Relaxed structures: YHfZn2

In YHfZn2, every Zn atom was replaced by Cu or In. Each began in the structure of YHfZn2, and the atoms and the lattice relaxed within its symmetry.

YHfZn2 (P4/mmm), relaxed in LDA (GPAW):
{"group": "P4/mmm", "cell": {"a": 3.329, "c": 6.729}, "sites": [["Hf", "1b", 0, 0, 0.5], ["Y", "1a", 0, 0, 0], ["Zn", "2h", 0.5, 0.5, 0.278]]}

YHfZn2 (P4/mmm), relaxed in r2SCAN+SOC (our DFT code):
{"group": "P4/mmm", "cell": {"a": 3.393, "c": 6.903}, "sites": [["Hf", "1b", 0, 0, 0.5], ["Y", "1a", 0, 0, 0], ["Zn", "2h", 0.5, 0.5, 0.2788]]}

YHfZn2 (P4/mmm), relaxed in MS-B86bl (VASP):
{"group": "P4/mmm", "cell": {"a": 3.41, "c": 6.891}, "sites": [["Hf", "1b", 0, 0, 0.5], ["Y", "1a", 0, 0, 0], ["Zn", "2h", 0.5, 0.5, 0.2803]]}

YHfCu2 (P4/mmm), relaxed in PBEsol (our DFT code):
{"group": "P4/mmm", "cell": {"a": 3.314, "c": 6.628}, "sites": [["Cu", "2h", 0.5, 0.5, 0.291], ["Hf", "1b", 0, 0, 0.5], ["Y", "1a", 0, 0, 0]]}

YHfCu2 (P4/mmm), relaxed in LDA (GPAW):
{"group": "P4/mmm", "cell": {"a": 3.268, "c": 6.564}, "sites": [["Cu", "2h", 0.5, 0.5, 0.2892], ["Hf", "1b", 0, 0, 0.5], ["Y", "1a", 0, 0, 0]]}

YHfCu2 (P4/mmm), relaxed in r2SCAN+SOC (our DFT code):
{"group": "P4/mmm", "cell": {"a": 3.334, "c": 6.728}, "sites": [["Cu", "2h", 0.5, 0.5, 0.2945], ["Hf", "1b", 0, 0, 0.5], ["Y", "1a", 0, 0, 0]]}

YHfCu2 (P4/mmm), relaxed in MS-B86bl (VASP):
{"group": "P4/mmm", "cell": {"a": 3.348, "c": 6.7}, "sites": [["Cu", "2h", 0.5, 0.5, 0.2952], ["Hf", "1b", 0, 0, 0.5], ["Y", "1a", 0, 0, 0]]}

YHfIn2 (P4/mmm), unstable to distortion according to a learned potential, relaxed in r2SCAN (our DFT code):
{"group": "P4/mmm", "cell": {"a": 3.78, "c": 6.695}, "sites": [["Hf", "1b", 0, 0, 0.5], ["In", "2h", 0.5, 0.5, 0.2714], ["Y", "1a", 0, 0, 0]]}

YHfIn2 (P4/mmm), unstable to distortion according to a learned potential, relaxed in PBEsol (our DFT code):
{"group": "P4/mmm", "cell": {"a": 3.743, "c": 6.613}, "sites": [["Hf", "1b", 0, 0, 0.5], ["In", "2h", 0.5, 0.5, 0.2696], ["Y", "1a", 0, 0, 0]]}

YHfIn2 (P4/mmm), unstable to distortion according to a learned potential, relaxed in LDA (GPAW):
{"group": "P4/mmm", "cell": {"a": 3.708, "c": 6.49}, "sites": [["Hf", "1b", 0, 0, 0.5], ["In", "2h", 0.5, 0.5, 0.2698], ["Y", "1a", 0, 0, 0]]}

YHfIn2 (P4/mmm), unstable to distortion according to a learned potential, relaxed in r2SCAN+SOC (our DFT code):
{"group": "P4/mmm", "cell": {"a": 3.779, "c": 6.689}, "sites": [["Hf", "1b", 0, 0, 0.5], ["In", "2h", 0.5, 0.5, 0.2716], ["Y", "1a", 0, 0, 0]]}

YHfIn2 (P4/mmm), unstable to distortion according to a learned potential, relaxed in MS-B86bl (VASP):
{"group": "P4/mmm", "cell": {"a": 3.784, "c": 6.687}, "sites": [["Hf", "1b", 0, 0, 0.5], ["In", "2h", 0.5, 0.5, 0.2724], ["Y", "1a", 0, 0, 0]]}

YHfCu2 (P4/mmm), held on the lattice of YHfZn2, relaxed in r2SCAN (our DFT code):
{"group": "P4/mmm", "cell": {"a": 3.393, "c": 6.909}, "sites": [["Cu", "2h", 0.5, 0.5, 0.2984], ["Hf", "1b", 0, 0, 0.5], ["Y", "1a", 0, 0, 0]]}

YHfCu2 (P4/mmm), held on the lattice of YHfZn2, relaxed in PBEsol (our DFT code):
{"group": "P4/mmm", "cell": {"a": 3.37, "c": 6.816}, "sites": [["Cu", "2h", 0.5, 0.5, 0.2967], ["Hf", "1b", 0, 0, 0.5], ["Y", "1a", 0, 0, 0]]}

YHfCu2 (P4/mmm), held on the lattice of YHfZn2, relaxed in LDA (GPAW):
{"group": "P4/mmm", "cell": {"a": 3.329, "c": 6.729}, "sites": [["Cu", "2h", 0.5, 0.5, 0.295], ["Hf", "1b", 0, 0, 0.5], ["Y", "1a", 0, 0, 0]]}

YHfCu2 (P4/mmm), held on the lattice of YHfZn2, relaxed in r2SCAN+SOC (our DFT code):
{"group": "P4/mmm", "cell": {"a": 3.393, "c": 6.903}, "sites": [["Cu", "2h", 0.5, 0.5, 0.2989], ["Hf", "1b", 0, 0, 0.5], ["Y", "1a", 0, 0, 0]]}

YHfCu2 (P4/mmm), held on the lattice of YHfZn2, relaxed in MS-B86bl (VASP):
{"group": "P4/mmm", "cell": {"a": 3.411, "c": 6.892}, "sites": [["Cu", "2h", 0.5, 0.5, 0.297], ["Hf", "1b", 0, 0, 0.5], ["Y", "1a", 0, 0, 0]]}
